Relaxed structures: GaAlO3

Films of GaAlO3 with (11-20) faces were cut to different thicknesses. Each has the bulk's composition, and bare surfaces. Indices refer to the conventional cell of the ordered crystal (R3m). The in-plane lattice was held at the bulk's, and all atoms relaxed.

The (11-20) surface of GaAlO3 (R3m), 6.2 Å film, relaxed in PBEsol (VASP):
20
Lattice="6.1114 0 0 -1.5486 5.0985 0 0 0 17.6146" pbc="T T F"
O 3.712 4.843 5.882
Al 0.174 1.051 6.524
O 2.005 1.763 6.509
O -0.683 2.522 6.581
Ga 2.695 3.563 6.623
O 1.239 4.26 7.765
Al -0.716 3.579 7.94
O 0.57 0.271 8.121
Ga 2.878 1.114 8.114
O 3.551 3.068 8.282
O 4.325 0.519 9.332
O -0.204 2.82 9.494
Ga 2.104 3.663 9.501
Al 0.059 1.03 9.674
O 2.014 1.71 9.85
Ga 3.469 1.014 10.992
O -1.458 5.071 11.033
Al -0.6 3.6 11.091
O 1.231 4.313 11.105
O 4.487 2.294 11.732

The (11-20) surface of GaAlO3 (R3m), 7.7 Å film, relaxed in PBEsol (VASP):
25
Lattice="6.1114 0 0 -1.5486 5.0985 0 0 0 19.1528" pbc="T T F"
O 3.607 4.868 5.826
Al 0.175 1.003 6.468
O 2.027 1.695 6.471
O -0.534 2.552 6.564
Ga 2.674 3.526 6.592
O 1.315 4.263 7.864
Al -0.643 3.555 7.958
O 0.44 0.187 8.068
Ga 2.966 1.091 8.071
O 3.625 2.986 8.165
O 4.339 0.535 9.576
Al 0.055 1.08 9.576
O 1.901 1.663 9.576
O -0.276 2.858 9.576
Ga 2.402 3.671 9.576
O 3.625 2.986 10.987
O 0.44 0.187 11.085
Ga 2.966 1.091 11.082
Al -0.643 3.555 11.195
O 1.315 4.263 11.288
O -0.534 2.552 12.589
Ga 2.674 3.526 12.561
Al 0.175 1.003 12.685
O 2.027 1.695 12.681
O 3.607 4.868 13.327

The (11-20) surface of GaAlO3 (R3m), 9.2 Å film, relaxed in PBEsol (VASP):
30
Lattice="6.1114 0 0 -1.5486 5.0985 0 0 0 20.691" pbc="T T F"
O 3.65 4.828 5.849
Al 0.199 0.98 6.479
O 2.042 1.677 6.489
O -0.537 2.516 6.558
Ga 2.675 3.51 6.606
Al -0.637 3.533 7.938
O 1.31 4.235 7.856
O 0.494 0.179 8.088
Ga 2.972 1.067 8.097
O 3.627 2.985 8.18
O 4.38 0.519 9.532
Al 0.1 1.075 9.582
O 1.956 1.666 9.643
O -0.346 2.804 9.559
Ga 2.416 3.652 9.59
O 1.182 4.216 11.048
O 0.428 0.255 11.132
Ga 3.19 1.103 11.101
Al -0.674 3.625 11.11
O 3.606 3.068 11.159
O 4.401 0.436 12.511
O -0.28 2.728 12.603
Ga 2.197 3.617 12.595
Al 0.137 0.984 12.753
O 2.085 1.685 12.835
Ga 3.45 0.96 14.085
O -1.312 5.065 14.133
Al -0.575 3.53 14.212
O 1.268 4.226 14.202
O 4.424 2.279 14.842

The (11-20) surface of GaAlO3 (R3m), 10.8 Å film, relaxed in PBEsol (VASP):
35
Lattice="6.1114 0 0 -1.5486 5.0985 0 0 0 22.2292" pbc="T T F"
O 3.663 4.807 5.837
Al 0.21 0.962 6.468
O 2.053 1.661 6.487
O -0.528 2.495 6.564
Ga 2.69 3.494 6.608
Al -0.625 3.519 7.939
O 1.322 4.219 7.857
O 0.494 0.159 8.076
Ga 2.977 1.053 8.099
O 3.64 2.969 8.184
O 4.378 0.516 9.532
Al 0.101 1.065 9.559
O 1.953 1.637 9.634
O -0.306 2.809 9.567
Ga 2.428 3.631 9.6
O 0.346 0.22 11.115
Ga 3.193 1.087 11.115
O 3.65 3.047 11.115
Al -0.628 3.633 11.115
O 1.239 4.216 11.115
O 1.953 1.637 12.595
Ga 2.428 3.631 12.63
O 4.378 0.516 12.697
Al 0.101 1.065 12.67
O -0.306 2.809 12.662
O 3.64 2.969 14.045
Ga 2.977 1.053 14.13
O 0.494 0.159 14.153
Al -0.625 3.519 14.291
O 1.322 4.219 14.372
Ga 2.69 3.494 15.621
O 2.053 1.661 15.743
O -0.528 2.495 15.665
Al 0.21 0.962 15.761
O 3.663 4.807 16.392
